Relaxed structures: Y8InSn5

One point defect at a time was put into Y8InSn5: Y vacancy (site 1 of 2); Sn vacancy (site 2 of 2); Y interstitial. The perfect cell has 28 atoms. Its lattice was held, and the atoms relaxed.

A neutral Y vacancy (site 1 of 2) in Y8InSn5 (I-4), 28-atom cell, relaxed in r2SCAN:
27
Lattice="9.3031 0 0 0 9.3031 0 0 0 9.3124" pbc="T T T"
Y 0.67 6.33 0.399
Y 8.646 2.986 0.5
Sn 2.309 3.522 1.228
Sn 6.978 5.833 1.243
Y 5.298 3.05 1.779
Y 3.993 6.436 1.977
Sn 4.668 0.101 2.193
Y 1.686 0.66 2.834
Y 7.606 8.605 2.831
Sn 1.103 6.954 3.365
Sn 8.027 2.31 3.477
Y 1.616 4.02 4.192
Y 7.665 5.273 4.212
In 4.591 4.889 4.935
Y 5.176 1.244 5.171
Sn 2.211 1.31 5.821
Sn 6.976 7.935 5.815
Y 0.991 7.598 6.333
Y 8.535 1.662 6.448
Sn 0.028 4.659 6.984
Y 2.968 3.987 7.593
Y 6.387 5.314 7.598
Sn 5.771 2.325 8.071
Sn 3.652 6.971 8.082
Y 3.01 0.633 8.769
Y 6.353 8.663 8.786
In 0.026 0.016 9.248

A neutral Y vacancy (site 1 of 2) in Y8InSn5 (I-4), 28-atom cell, relaxed in PBEsol:
27
Lattice="9.1787 0 0 0 9.1787 0 0 0 9.1906" pbc="T T T"
Y 0.685 6.23 0.356
Y 8.518 2.955 0.48
Sn 2.278 3.475 1.204
Sn 6.906 5.765 1.232
Y 5.232 3.044 1.794
Y 3.941 6.355 1.93
Sn 4.605 0.115 2.187
Y 1.64 0.667 2.789
Y 7.502 8.485 2.812
Sn 1.083 6.855 3.297
Sn 7.938 2.273 3.428
Y 1.597 3.955 4.133
Y 7.569 5.192 4.166
In 4.519 4.87 4.857
Y 5.098 1.312 5.109
Sn 6.844 7.82 5.747
Sn 2.162 1.275 5.76
Y 0.965 7.482 6.237
Y 8.387 1.603 6.366
Sn 0.037 4.569 6.875
Y 2.95 3.916 7.486
Y 6.316 5.229 7.509
Sn 3.624 6.878 7.93
Sn 5.697 2.286 8.004
Y 2.985 0.622 8.668
Y 6.267 8.535 8.699
In 0.034 0.009 9.128

A neutral Sn vacancy (site 2 of 2) in Y8InSn5 (I-4), 28-atom cell, relaxed in r2SCAN:
27
Lattice="9.3031 0 0 0 9.3031 0 0 0 9.3124" pbc="T T T"
In 9.295 0.01 0.043
Y 8.586 2.934 0.517
Y 0.645 6.297 0.514
Sn 2.234 3.477 1.199
Sn 6.986 5.754 1.177
Y 5.193 3.018 1.806
Y 4.014 6.367 1.81
Sn 4.738 0.026 2.343
Y 1.779 0.631 2.789
Y 7.699 8.655 2.841
Sn 1.206 6.982 3.499
Y 7.714 5.279 4.123
Y 1.819 4.041 4.204
In 4.772 4.613 4.648
Y 5.164 1.628 5.202
Y 4.018 7.574 5.166
Sn 2.214 1.179 5.791
Sn 6.988 8.196 5.791
Y 8.555 1.724 6.451
Y 0.645 7.67 6.482
Sn 9.301 4.645 6.942
Y 2.963 4.003 7.548
Y 6.328 5.301 7.459
Sn 3.493 6.978 8.15
Sn 5.765 2.33 8.158
Y 2.964 0.645 8.763
Y 6.335 8.661 8.822

A neutral Sn vacancy (site 2 of 2) in Y8InSn5 (I-4), 28-atom cell, relaxed in PBEsol:
27
Lattice="9.1787 0 0 0 9.1787 0 0 0 9.1906" pbc="T T T"
In 0 0.006 0.026
Y 8.461 2.9 0.519
Y 0.64 6.198 0.495
Sn 2.209 3.432 1.187
Sn 6.884 5.7 1.159
Y 5.147 2.986 1.787
Y 3.939 6.271 1.788
Sn 4.669 0.021 2.309
Y 1.741 0.639 2.749
Y 7.606 8.554 2.816
Sn 1.183 6.891 3.451
Y 7.637 5.186 4.062
Y 1.778 3.981 4.165
In 4.709 4.554 4.588
Y 5.106 1.586 5.121
Y 3.946 7.493 5.086
Sn 2.184 1.164 5.724
Sn 6.887 8.062 5.723
Y 8.417 1.708 6.339
Y 0.643 7.575 6.402
Sn 0.004 4.586 6.869
Y 2.937 3.934 7.446
Y 6.243 5.247 7.358
Sn 5.698 2.299 8.047
Sn 3.442 6.882 8.038
Y 2.948 0.644 8.664
Y 6.241 8.531 8.718

A neutral Y interstitial in Y8InSn5 (I-4), 28-atom cell, relaxed in r2SCAN:
29
Lattice="9.3031 0 0 0 9.3031 0 0 0 9.3124" pbc="T T T"
In 0.056 9.202 0.074
Y 0.671 6.238 0.498
Y 8.372 3.05 0.654
Sn 6.967 5.858 1.167
Sn 2.274 3.561 1.257
Y 5.223 2.987 1.833
Y 4.004 6.362 1.829
Sn 4.662 0.008 2.373
Y 1.649 0.668 2.741
Y 7.614 8.63 2.881
Sn 8.023 2.324 3.482
Sn 1.157 6.987 3.488
Y 7.615 5.31 4.127
Y 1.647 3.991 4.228
In 4.657 4.64 4.609
Y 5.223 1.668 5.152
Y 4.009 7.592 5.15
Sn 2.273 1.093 5.717
Sn 6.967 8.104 5.837
Y 8.378 1.628 6.31
Y 0.676 7.707 6.484
Sn 0.042 4.739 6.924
Y 3.261 4.123 7.416
Y 6.396 5.332 7.503
Sn 3.59 6.963 8.148
Y 1.154 2.304 8.153
Sn 5.822 2.33 8.152
Y 6.431 8.648 8.821
Y 3.286 0.492 8.853

A neutral Y interstitial in Y8InSn5 (I-4), 28-atom cell, relaxed in PBEsol:
29
Lattice="9.1787 0 0 0 9.1787 0 0 0 9.1906" pbc="T T T"
In 0.046 9.068 0.085
Y 0.671 6.141 0.479
Y 8.266 3.027 0.638
Sn 2.252 3.512 1.242
Sn 6.87 5.788 1.157
Y 5.175 2.954 1.802
Y 3.938 6.272 1.804
Sn 4.601 0.011 2.346
Y 1.622 0.671 2.703
Y 7.519 8.503 2.844
Sn 7.923 2.292 3.431
Sn 1.144 6.891 3.441
Y 7.527 5.245 4.084
Y 1.608 3.922 4.177
In 4.595 4.576 4.542
Y 5.176 1.632 5.081
Y 3.947 7.505 5.074
Sn 2.254 1.078 5.641
Sn 6.873 7.991 5.769
Y 8.274 1.599 6.225
Y 0.679 7.607 6.408
Sn 0.033 4.68 6.83
Y 3.214 4.055 7.32
Y 6.294 5.272 7.405
Y 1.127 2.269 8.047
Sn 5.753 2.303 8.04
Sn 3.525 6.87 8.037
Y 3.243 0.498 8.736
Y 6.319 8.536 8.72
